Tetragonal Zr2GaBi3 from first principles

Zr2GaBi3 was modelled from Hf2GaBi3 (P-4m2) by replacing Hf by Zr.

r2SCAN: meta-GGA DFT (our DFT code), gave the structure
HSE06: hybrid DFT (our DFT code), relaxed for itself
PBEsol: plane-wave DFT (our DFT code), relaxed for itself
PET-OMat-S: machine-learned potential, relaxed for itself

Computing times, on virtual CPUs of a shared Intel Xeon server
Method | k-points | One run
r2SCAN (our DFT code) | 9×9×4 | 2.3 min on 1 CPU
PBEsol (our DFT code) | 9×9×4 | 1.8 min on 1 CPU
MS1 (VASP) | 9×9×4 | not given
r2SCAN+rVV10 (our DFT code) | 9×9×4 | 90 s on 1 CPU
HSE06 (our DFT code) | 7×7×3 | 3.3 min on 2 CPUs
PET-OMat-S | n/a | 1.1 s on 1 CPU
One run is the wall time to compute the 6-atom cell from scratch, at fixed geometry with those k-points, plus any analysis of its bands, orbitals and charges, which differs between methods.

HSE06 tends to make a metal's bands too wide and its moments too large, so a GGA is often nearer to measurement. The density of states is a broadened average over interpolated bands, and can be 20% or more from the value at the Fermi level itself.

The crystal is tetragonal (P-4m2). Its primitive cell in POSCAR format:
Zr2GaBi3
1.0
-4.0586 0 0
0 -4.0586 0
0 0 8.9224
Ga Zr Bi
1 2 3
Direct
0 0 0
0 0.5 0.2584
0.5 0 0.7416
0.5 0.5 0
0 0.5 0.621
0.5 0 0.379

Formation energy (eV/atom): r2SCAN gives −0.381, HSE06 gives −0.417, PBEsol gives −0.388, PET-OMat-S gives −0.279
Volume per atom (Å³): r2SCAN gives 24.50, HSE06 gives 24.11, PBEsol gives 23.75, PET-OMat-S gives 24.96
Bulk modulus (GPa): PBEsol gives 87, PET-OMat-S gives 73
Density of states at E_F (states/eV per atom): r2SCAN gives 0.41, HSE06 gives 0.34, PBEsol gives 0.44
Shear modulus (GPa): PBEsol gives 57, PET-OMat-S gives 38
Debye temperature from elasticity (K): PBEsol gives 271, PET-OMat-S gives 223
Highest phonon at Γ (cm⁻¹): r2SCAN gives 172, HSE06 gives 178, PBEsol gives 180, PET-OMat-S gives 168

It has no band gap in r2SCAN, and the states at the Fermi level are mainly Zr d and Bi p. It has none in HSE06 either.

At 0 K, r2SCAN finds no imaginary vibration at the zone centre.